Orthorhombic Cr3Fe2Ir4 from first principles

Cr3Fe2Ir4 was built from Fe5Ir4 (I4/mmm) by replacing 60% of the Fe by Cr in an ordered pattern.

How was it computed?
The geometry is from r2SCAN (our DFT code, 500 eV cutoff) under symmetry constraints. Single-point runs followed with mBEEF (VASP). Values from the machine-learned potential MACE-MPA-0 follow a separate relaxation.

Computing times, on virtual CPUs of a shared AMD EPYC server
Method | k-points | One run
r2SCAN (our DFT code) | 9×9×9 | 2.1 min on 2 CPUs
mBEEF (VASP) | 9×9×9 | not given
r2SCAN+rVV10 (our DFT code) | 9×9×9 | 66 s on 2 CPUs
MACE-MPA-0 | n/a | under 1 s on 1 CPU
PBEsol+DMFT (w2dynamics) | 10×10×10 | not given
One run is the wall time to compute the 9-atom cell from scratch, at fixed geometry with those k-points, plus any analysis of its bands, orbitals and charges, which differs between methods. DMFT's k-points and times are for primitive cells, which can have fewer atoms, and one run covers its bands and all the iterations of its loop.

r2SCAN tends to overstate a metal's moments. mBEEF is a meta-GGA that was fitted to molecules, solids and adsorption together. The density of states is a broadened average over interpolated bands, and can be 20% or more from the value at the Fermi level itself. Bulk Cr3Fe2Ir4 was computed with parallel spins. At its relaxed geometry under PBEsol, the lower of two antiparallel starts ends about 35 meV per magnetic atom lower, so the moment, gap and stability given are not the ground state's. That test may not hold for r2SCAN, which finds much larger moments.

Where are the atoms?
{"space_group": "Immm (No. 71)", "abc_angstrom": [3.772, 8.001, 8.007], "angles": [90, 90, 90], "sites": [["Cr", "2a", 0, 0, 0], ["Fe", "4i", 0, 0, 0.3305], ["Cr", "4g", 0, 0.32, 0], ["Ir", "8l", 0, 0.3355, 0.3317]]}

What is known of its stability?
At 0 K, PBEsol in our DFT code finds no imaginary vibration at the zone centre.

What does the calculation predict?
Property | Method and value
Formation energy (eV/atom) | MACE-MPA-0 gives −0.085
Spin moment per atom (μB) | mBEEF gives 1.30
Volume per atom (Å³) | MACE-MPA-0 gives 13.06
Bulk modulus (GPa) | MACE-MPA-0 gives 214
Density of states within 0.4 eV of E_F (states/eV per atom) | mBEEF gives 0.99

The hybrid HSE06 in our DFT code has no result, as its electronic state failed the program's own checks. Dynamical mean-field theory (PBEsol+DMFT in w2dynamics; U = 4.5 eV and J = 0.7 eV on Cr d; U = 6.6 eV and J = 0.82 eV on Fe d) describes the paramagnet at 600 K. Such results depend on U and J. The paramagnet is a metal whose quasiparticles are damped, so its mass enhancement is rough. It has a mass enhancement of 2.8 and unscreened d moments of up to 1.8 μB.